Relaxed structures: SnPS3

A uniaxial stress strained SnPS3 along [11-20]. Positive strain is tensile. The atoms and the rest of the lattice relaxed, so that the only stress is the imposed one.

SnPS3 (R-3), relaxed in r2SCAN+rVV10 (our DFT code):
{"group": "R-3", "cell": {"a": 6.586, "c": 19.219}, "sites": [["P", "6c", 0, 0, 0.4425], ["S", "18f", 0.0063, 0.5921, 0.2533], ["Sn", "6c", 0, 0, 0.1884]]}

SnPS3 (R-3), relaxed in rVV10 (our DFT code):
{"group": "R-3", "cell": {"a": 6.683, "c": 19.102}, "sites": [["P", "6c", 0, 0, 0.4409], ["S", "18f", 0.0103, 0.4089, 0.2563], ["Sn", "6c", 0, 0, 0.1888]]}

SnPS3 (R-3), relaxed in LDA (CP2K):
{"group": "R-3", "cell": {"a": 6.478, "c": 18.588}, "sites": [["P", "6c", 0, 0, 0.4409], ["S", "18f", 0.0021, 0.5936, 0.2562], ["Sn", "6c", 0, 0, 0.19]]}

SnPS3 (R-3), -1% uniaxial strain along [11-20], relaxed in r2SCAN+rVV10 (our DFT code):
{"group": "P-1", "cell": {"a": 6.52, "b": 6.587, "c": 7.415, "alpha": 116.01, "beta": 90.38, "gamma": 118.87}, "sites": [["P", "2i", 0.4433, 0.8873, 0.3274], ["S", "2i", 0.1574, 0.9063, 0.2429], ["S", "2i", 0.2647, 0.9258, 0.7647], ["S", "2i", 0.3424, 0.5058, 0.2419], ["Sn", "2i", 0.1861, 0.373, 0.5647]]}

SnPS3 (R-3), -1% uniaxial strain along [11-20], relaxed in rVV10 (our DFT code):
{"group": "P-1", "cell": {"a": 6.616, "b": 6.698, "c": 7.431, "alpha": 63.3, "beta": 63.96, "gamma": 60.69}, "sites": [["P", "2i", 0.4419, 0.4396, 0.6773], ["S", "2i", 0.1506, 0.3441, 0.7662], ["S", "2i", 0.268, 0.847, 0.2284], ["S", "2i", 0.3475, 0.7299, 0.7683], ["Sn", "2i", 0.1871, 0.1903, 0.4335]]}

SnPS3 (R-3), -2% uniaxial strain along [11-20], relaxed in r2SCAN+rVV10 (our DFT code):
{"group": "P-1", "cell": {"a": 6.455, "b": 6.605, "c": 7.383, "alpha": 115.88, "beta": 90.57, "gamma": 117.92}, "sites": [["P", "2i", 0.4441, 0.8892, 0.3271], ["S", "2i", 0.1536, 0.91, 0.2455], ["S", "2i", 0.2692, 0.9299, 0.7698], ["S", "2i", 0.3466, 0.5122, 0.2428], ["Sn", "2i", 0.1825, 0.3689, 0.5636]]}

SnPS3 (R-3), -2% uniaxial strain along [11-20], relaxed in rVV10 (our DFT code):
{"group": "P-1", "cell": {"a": 6.549, "b": 6.728, "c": 7.418, "alpha": 63.2, "beta": 64.55, "gamma": 61.22}, "sites": [["P", "2i", 0.443, 0.4382, 0.6773], ["S", "2i", 0.1487, 0.3434, 0.7637], ["S", "2i", 0.2687, 0.8476, 0.2257], ["S", "2i", 0.3502, 0.7253, 0.7683], ["Sn", "2i", 0.185, 0.1916, 0.4334]]}

SnPS3 (R-3), -3% uniaxial strain along [11-20], relaxed in r2SCAN+rVV10 (our DFT code) (doubtful: the cells may differ in a second way, such as a distortion that only some of them made, so their differences needn't come from the stated change):
{"group": "P-1", "cell": {"a": 6.402, "b": 6.424, "c": 7.319, "alpha": 115.03, "beta": 92.6, "gamma": 112.94}, "sites": [["P", "2i", 0.4457, 0.8922, 0.3271], ["S", "2i", 0.1424, 0.9055, 0.2464], ["S", "2i", 0.2978, 0.9466, 0.7853], ["S", "2i", 0.3801, 0.5217, 0.2542], ["Sn", "2i", 0.1751, 0.3656, 0.5502]]}

SnPS3 (R-3), -3% uniaxial strain along [11-20], relaxed in rVV10 (our DFT code):
{"group": "P-1", "cell": {"a": 6.483, "b": 6.742, "c": 7.408, "alpha": 63.09, "beta": 65.17, "gamma": 62.02}, "sites": [["P", "2i", 0.4438, 0.4369, 0.6774], ["S", "2i", 0.1458, 0.3427, 0.7615], ["S", "2i", 0.2716, 0.8477, 0.2221], ["S", "2i", 0.3534, 0.7219, 0.7672], ["Sn", "2i", 0.1824, 0.1932, 0.4337]]}

SnPS3 (R-3), -3% uniaxial strain along [11-20], relaxed in LDA (CP2K) (doubtful: the cells may differ in a second way, such as a distortion that only some of them made, so their differences needn't come from the stated change):
{"group": "P-1", "cell": {"a": 6.278, "b": 6.433, "c": 7.118, "alpha": 115.86, "beta": 91.46, "gamma": 115.47}, "sites": [["P", "2i", 0.4431, 0.8882, 0.322], ["S", "2i", 0.1385, 0.9044, 0.2379], ["S", "2i", 0.2817, 0.9392, 0.7888], ["S", "2i", 0.3591, 0.5094, 0.2389], ["Sn", "2i", 0.1775, 0.3713, 0.5631]]}

SnPS3 (R-3), -3% uniaxial strain along [11-20], other dimensions held, relaxed in r2SCAN+rVV10 (our DFT code):
{"group": "P-1", "cell": {"a": 6.389, "b": 6.537, "c": 7.404, "alpha": 64.22, "beta": 64.44, "gamma": 60.75}, "sites": [["P", "2i", 0.4433, 0.4423, 0.6728], ["S", "2i", 0.1656, 0.7416, 0.7603], ["S", "2i", 0.2453, 0.6652, 0.2439], ["S", "2i", 0.3313, 0.1631, 0.7657], ["Sn", "2i", 0.1921, 0.1929, 0.426]]}

SnPS3 (R-3), -3% uniaxial strain along [11-20], other dimensions held, relaxed in rVV10 (our DFT code):
{"group": "P-1", "cell": {"a": 6.482, "b": 6.633, "c": 7.401, "alpha": 63.81, "beta": 64.03, "gamma": 60.75}, "sites": [["P", "2i", 0.442, 0.4404, 0.6775], ["S", "2i", 0.1586, 0.7354, 0.7688], ["S", "2i", 0.2515, 0.6615, 0.2349], ["S", "2i", 0.3359, 0.156, 0.7735], ["Sn", "2i", 0.1934, 0.1926, 0.4235]]}
